Orthorhombic RbCN from first principles

RbCN was built from KCN (Pmmn) by replacing K by Rb.

The geometry is from PBEsol (VASP, 520 eV cutoff) under symmetry constraints. Values from the hybrid HSE06 (our DFT code) and the machine-learned potential MACE-MPA-0 follow a separate relaxation.

Computing times, on virtual CPUs of a shared AMD EPYC server
Method | k-points | One run
PBEsol (VASP) | 6×4×5 | not given
r2SCAN (our DFT code) | 6×4×5 | 13 s on 1 CPU
DD-r2SCANH (our DFT code) | 4×3×3 | 49 s on 1 CPU
HSE06 (our DFT code) | 4×3×3 | 28 s on 1 CPU
MACE-MPA-0 | n/a | under 1 s on 1 CPU
One run is the wall time to compute the 6-atom cell from scratch, at fixed geometry with those k-points, plus any analysis of its bands, orbitals and charges, which differs between methods. One run of DD-r2SCANH (our DFT code) leaves out the run for its permittivity. Semilocal runs correct the energies, forces and stresses of HSE06 (our DFT code) for a coarse k-mesh, and a single run's time leaves them out.

The formation energy's elemental references include diamond-cubic C. The HSE06 k-mesh is coarse, which can put its gap about 0.05 eV off.

The crystal is orthorhombic (Pmmn). Its primitive cell in JSON:
{"lattice_angstrom": [[4.4143, 0.0, 0.0], [0.0, 6.3847, 0.0], [0.0, 0.0, 5.4562]], "species": ["C", "C", "N", "N", "Rb", "Rb"], "fractional": [[0.5, 0.0, 0.3556], [0.0, 0.5, 0.6444], [0.5, 0.0, 0.1393], [0.0, 0.5, 0.8607], [0.5, 0.5, 0.2298], [0.0, 0.0, 0.7702]]}

Rb has 4 C at 3.16 to 3.27 and 4 N at 2.99 to 3.23 Å.

Property | PBEsol | HSE06 | MACE-MPA-0
Band gap (eV) | 5.00 | 6.92 | n/a
Formation energy (eV/atom) | −0.228 | −0.292 | −0.289
Volume per atom (Å³) | 25.63 | 26.86 | 26.10
Mean static permittivity | 4.9 | n/a | n/a
Bulk modulus (GPa) | 15 | 14 | n/a
Harmonic-mean electron mass (m_e) | 1.164 | n/a | n/a

In PBEsol the gap is indirect; the conduction edge is mainly N p and C p. The hybrid DD-r2SCANH in our DFT code disagrees on the band gap, giving 9.95 eV. LDA in our DFT code disagrees on the volume per atom, giving 23.56 Å³. The cohesive energies that follow leave out zero-point motion and spin-orbit coupling. Auxiliary-field quantum Monte Carlo (AFQMC, in our DFT code with VASP) gives a cohesive energy of 4.81 ± 0.05 eV/atom at the PBEsol geometry, while PBEsol gives 5.05, r2SCAN gives 4.74, Hartree-Fock gives 3.10 and the RPA on Hartree-Fock's orbitals gives 4.44.

At 0 K, PBEsol finds no imaginary vibration at the zone centre, though MACE-MPA-0 finds almost no stiffness against one strain.